Relaxed structures: Cd3AsI3

In Cd3AsI3, one Cd atom in 12 (site 3 of 3) was replaced by Al or Zn. All runs used one cell of 28 atoms, in which the atoms and the lattice relaxed.

Al substituting for Cd (site 3 of 3) in Cd3AsI3 (Pm), 1 in 12, relaxed in r2SCAN:
28
Lattice="-7.5399 0 7.8168 7.4449 0 7.9119 -7.4924 9.0621 -0.0475" pbc="T T T"
Cd -3.508 4.42 1.935
As -8.399 8.914 2.404
Al -7.669 6.797 3.336
Cd -0.249 2.212 3.387
I -4.952 6.797 3.377
I -4.711 2.225 3.48
I -8.328 6.797 5.982
I -1.078 6.797 6.245
I -0.978 2.305 6.31
I -12.249 9.044 7.212
I 2.736 4.549 7.307
I -4.649 4.543 7.37
I -4.649 9.05 7.37
Cd 0.056 0.051 7.905
Cd -7.437 4.48 7.857
Cd -0.034 4.613 7.899
Cd -0.034 8.98 7.899
Cd -3.555 0.111 9.799
Cd -3.53 4.642 9.979
Cd -3.53 8.951 9.979
As -1.027 0.044 10.23
As -8.52 4.488 10.183
As -0.954 4.679 10.316
Cd -7.888 6.797 11.137
I -4.759 2.306 11.345
Cd -0.297 2.319 11.252
I -4.858 6.797 11.443
I -1.025 2.226 14.174

Al substituting for Cd (site 3 of 3) in Cd3AsI3 (Pm), 1 in 12, relaxed in PBEsol:
28
Lattice="-7.4293 0 7.6883 7.3591 0 7.8043 -7.3942 8.9653 -0.058" pbc="T T T"
Cd -3.481 4.386 1.898
As -8.299 8.846 2.357
Al -7.568 6.724 3.272
I -4.855 6.724 3.317
Cd -0.213 2.202 3.361
I -4.639 2.207 3.45
I -8.218 6.724 5.915
I -0.982 2.28 6.217
I -1.082 6.724 6.159
I -12.065 8.952 7.049
I -4.56 4.494 7.22
I 2.724 4.496 7.165
I -4.56 8.954 7.22
Cd -7.317 4.434 7.707
Cd 0.077 0.049 7.765
Cd -0.012 4.562 7.766
Cd -0.012 8.886 7.766
Cd -3.516 0.097 9.644
Cd -3.501 4.585 9.822
Cd -3.501 8.862 9.822
As -8.393 4.444 10.019
As -0.999 0.039 10.077
As -0.94 4.602 10.162
Cd -7.741 6.724 10.982
Cd -0.248 2.281 11.107
I -4.674 2.276 11.196
I -4.77 6.724 11.3
I -1.017 2.202 13.963

Zn substituting for Cd (site 3 of 3) in Cd3AsI3 (Pm), 1 in 12, relaxed in r2SCAN:
28
Lattice="-7.4888 0 7.7681 7.3802 0 7.8488 -7.4345 8.9929 -0.0404" pbc="T T T"
Cd -7.391 8.946 0.011
Cd -3.507 4.496 2.015
As -8.341 8.867 2.389
Cd -0.251 2.202 3.32
Zn -7.659 6.745 3.254
I -4.836 6.745 3.427
I -4.682 2.23 3.493
I -8.34 6.745 6.023
I -0.996 2.281 6.231
I -1.048 6.745 6.203
I -12.119 8.992 7.198
I -4.659 4.502 7.293
I 2.75 4.498 7.278
I -4.659 8.988 7.293
Cd -7.451 4.514 7.754
Cd -7.451 8.975 7.754
Cd -0.01 4.543 7.86
Cd -3.561 0.001 9.823
Cd -3.504 4.551 9.869
Cd -3.504 8.939 9.869
As -1.017 0.02 10.15
As -8.452 4.476 10.11
As -0.96 4.622 10.238
Cd -0.305 2.294 11.128
Cd -7.752 6.745 11.089
I -4.737 2.266 11.302
I -4.775 6.745 11.362
I -1.05 2.215 14.039

Zn substituting for Cd (site 3 of 3) in Cd3AsI3 (Pm), 1 in 12, relaxed in PBEsol:
28
Lattice="-7.375 0 7.641 7.2861 0 7.7378 -7.3306 8.8977 -0.0484" pbc="T T T"
Cd -7.284 8.854 -0.014
Cd -3.476 4.445 1.967
As -8.222 8.775 2.352
Zn -7.524 6.673 3.229
Cd -0.226 2.182 3.288
I -4.756 6.673 3.387
I -4.607 2.208 3.46
I -8.235 6.673 5.923
I -1.005 2.256 6.138
I -1.059 6.673 6.115
I -4.6 0.001 7.083
I 2.731 4.448 7.131
I -4.566 4.454 7.144
I -4.566 8.893 7.144
Cd -7.325 4.462 7.612
Cd -7.325 8.884 7.612
Cd 0.002 4.492 7.724
Cd -3.521 0.004 9.656
Cd -3.464 4.5 9.712
Cd -3.464 8.846 9.712
As -0.993 0.018 9.999
As -8.324 4.431 9.951
As -0.936 4.571 10.09
Cd -7.612 6.673 10.935
Cd -0.27 2.267 10.977
I -4.652 2.241 11.149
I -4.687 6.673 11.216
I -1.05 2.193 13.827
